Relaxed structures: CaSn2Se3

Films of CaSn2Se3 with (010) faces were cut to different thicknesses. Each has the bulk's composition, and bare surfaces. Indices refer to the conventional cell of the ordered crystal (C2/m). On the cubic axes of the simpler crystal in which Ca and Sn aren't told apart, (010) is of the type {110}. The in-plane lattice was held at the bulk's, and all atoms relaxed.

CaSn2Se3 (C2/m), relaxed in r2SCAN+rVV10 (our DFT code):
{"group": "C2/m", "cell": {"a": 7.311, "b": 12.741, "c": 4.226, "beta": 125.28}, "sites": [["Ca", "2a", 0, 0, 0], ["Se", "2d", 0, 0.5, 0.5], ["Se", "4h", 0, 0.1629, 0.5], ["Sn", "4g", 0, 0.3343, 0]]}

The (010) surface of CaSn2Se3 (C2/m), 6.3 Å film, relaxed in r2SCAN (our DFT code):
6
Lattice="5.9977 0.0131 0 -0.0106 4.2487 0 0 0 17.2018" pbc="T T F"
Sn 0 0 6.576
Se 2.999 0.007 6.582
Se -0.005 2.124 8.601
Ca 2.994 2.131 8.601
Sn 0 0 10.626
Se 2.999 0.007 10.62

The (010) surface of CaSn2Se3 (C2/m), 6.3 Å film, relaxed in PBEsol (GPAW):
6
Lattice="5.9296 0.0123 0 -0.0109 4.1991 0 0 0 17.2018" pbc="T T F"
Sn 0 0 6.622
Se 2.965 0.006 6.566
Se -0.005 2.1 8.601
Ca 2.959 2.106 8.601
Sn 0 0 10.579
Se 2.965 0.006 10.636

The (010) surface of CaSn2Se3 (C2/m), 6.3 Å film, relaxed in r2SCAN+rVV10 (our DFT code):
6
Lattice="5.9679 0.0128 0 -0.0107 4.2252 0 0 0 17.2018" pbc="T T F"
Sn 0 0 6.575
Se 2.984 0.006 6.584
Se -0.005 2.113 8.601
Ca 2.979 2.119 8.601
Sn 0 0 10.627
Se 2.984 0.006 10.618

The (010) surface of CaSn2Se3 (C2/m), 12.7 Å film, relaxed in r2SCAN (our DFT code):
12
Lattice="5.9977 0.0131 0 -0.0106 4.2487 0 0 0 23.537" pbc="T T F"
Sn 0 0 6.552
Se 2.999 0.007 6.615
Se -0.005 2.124 8.447
Ca 2.994 2.131 8.429
Sn 0 0 10.769
Se 2.999 0.007 10.803
Se -0.005 2.124 12.734
Sn 2.994 2.131 12.768
Ca 0 0 15.108
Se 2.999 0.007 15.09
Se -0.005 2.124 16.922
Sn 2.994 2.131 16.985

The (010) surface of CaSn2Se3 (C2/m), 12.7 Å film, relaxed in PBEsol (GPAW):
12
Lattice="5.9296 0.0123 0 -0.0109 4.1991 0 0 0 23.537" pbc="T T F"
Sn 0 0 6.625
Se 2.965 0.006 6.654
Se -0.005 2.1 8.525
Ca 2.959 2.106 8.489
Sn 0 0 10.76
Se 2.965 0.006 10.806
Se -0.005 2.1 12.731
Sn 2.959 2.106 12.777
Ca 0 0 15.048
Se 2.965 0.006 15.012
Se -0.005 2.1 16.883
Sn 2.959 2.106 16.912

The (010) surface of CaSn2Se3 (C2/m), 12.7 Å film, relaxed in r2SCAN+rVV10 (our DFT code):
12
Lattice="5.9679 0.0128 0 -0.0107 4.2252 0 0 0 23.537" pbc="T T F"
Sn 0 0 6.574
Se 2.984 0.006 6.642
Se -0.005 2.113 8.478
Ca 2.979 2.119 8.466
Sn 0 0 10.763
Se 2.984 0.006 10.802
Se -0.005 2.113 12.735
Sn 2.979 2.119 12.774
Ca 0 0 15.071
Se 2.984 0.006 15.059
Se -0.005 2.113 16.895
Sn 2.979 2.119 16.963

The (010) surface of CaSn2Se3 (C2/m), 19.0 Å film, relaxed in r2SCAN (our DFT code):
18
Lattice="5.9977 0.0131 0 -0.0106 4.2487 0 0 0 29.8722" pbc="T T F"
Sn 0 0 6.549
Se 2.999 0.007 6.58
Ca 2.994 2.131 8.427
Se -0.005 2.124 8.463
Sn 0 0 10.722
Se 2.999 0.007 10.702
Se -0.005 2.124 12.805
Sn 2.994 2.131 12.783
Ca 0 0 14.936
Se 2.999 0.007 14.936
Se -0.005 2.124 17.068
Sn 2.994 2.131 17.089
Sn 0 0 19.15
Se 2.999 0.007 19.17
Se -0.005 2.124 21.409
Ca 2.994 2.131 21.445
Sn 0 0 23.324
Se 2.999 0.007 23.292

The (010) surface of CaSn2Se3 (C2/m), 19.0 Å film, relaxed in PBEsol (GPAW):
18
Lattice="5.9296 0.0123 0 -0.0109 4.1991 0 0 0 29.8722" pbc="T T F"
Sn 0 0 6.647
Se 2.965 0.006 6.646
Ca 2.959 2.106 8.507
Se -0.005 2.1 8.562
Se 2.965 0.006 10.75
Sn 0 0 10.756
Se -0.005 2.1 12.821
Sn 2.959 2.106 12.813
Ca 0 0 14.936
Se 2.965 0.006 14.936
Se -0.005 2.1 17.051
Sn 2.959 2.106 17.059
Sn 0 0 19.116
Se 2.965 0.006 19.123
Se -0.005 2.1 21.31
Ca 2.959 2.106 21.366
Sn 0 0 23.226
Se 2.965 0.006 23.226

The (010) surface of CaSn2Se3 (C2/m), 19.0 Å film, relaxed in r2SCAN+rVV10 (our DFT code):
18
Lattice="5.9679 0.0128 0 -0.0107 4.2252 0 0 0 29.8722" pbc="T T F"
Sn 0 0 6.582
Se 2.984 0.006 6.617
Se -0.005 2.113 8.505
Ca 2.979 2.119 8.47
Sn 0 0 10.737
Se 2.984 0.006 10.72
Se -0.005 2.113 12.818
Sn 2.979 2.119 12.797
Ca 0 0 14.936
Se 2.984 0.006 14.936
Se -0.005 2.113 17.055
Sn 2.979 2.119 17.075
Sn 0 0 19.136
Se 2.984 0.006 19.152
Se -0.005 2.113 21.367
Ca 2.979 2.119 21.402
Sn 0 0 23.29
Se 2.984 0.006 23.255
